Computed properties of BaAgInGa2 (Imm2)

The starting structure is a calculated one from the Alexandria database (agm005004164).

Structure relaxed by r2SCAN in the program VASP. Relaxed separately: PBEsol (VASP) and the machine-learned potential SevenNet-l3i5.

Computing times, on virtual CPUs of a shared AMD EPYC server
Method | k-points | One run
r2SCAN (VASP) | 9×9×9 | not given
r2SCAN (GPAW) | 9×9×9 | 6.8 min on 8 CPUs
PBEsol (VASP) | 9×9×9 | not given
rMS-RPBEl (VASP) | 9×9×9 | not given
SCAN (VASP) | 9×9×9 | not given
SevenNet-l3i5 | n/a | under 1 s on 1 CPU
One run is the wall time to compute the 5-atom cell from scratch, at fixed geometry with those k-points, plus any analysis of its bands, orbitals and charges, which differs between methods.

The density of states is a broadened average over interpolated bands, and can be 20% or more from the value at the Fermi level itself.

data_BaAgInGa2
_symmetry_space_group_name_H-M 'Imm2'
_symmetry_Int_Tables_number 44
_cell_length_a 4.581
_cell_length_b 4.582
_cell_length_c 11.729
_cell_angle_alpha 90
_cell_angle_beta 90
_cell_angle_gamma 90
loop_
_atom_site_label
_atom_site_fract_x
_atom_site_fract_y
_atom_site_fract_z
Ga1 0 0 0.6093
Ga2 0 0.5 0.2471
Ag1 0 0 0.382
In1 0.5 0 0.2463
Ba1 0 0 0.9988

Method | Formation energy (eV/atom) | Volume per atom (Å³) | Bulk modulus (GPa) | Density of states at E_F (states/eV per atom)
r2SCAN | −0.421 | 24.62 | n/a | 0.38
PBEsol | −0.394 | 23.81 | n/a | 0.40
SevenNet-l3i5 | −0.400 | 25.26 | 46 | n/a

It has no band gap in r2SCAN.

At 0 K, SevenNet-l3i5 finds no imaginary vibration in a supercell of 40 atoms.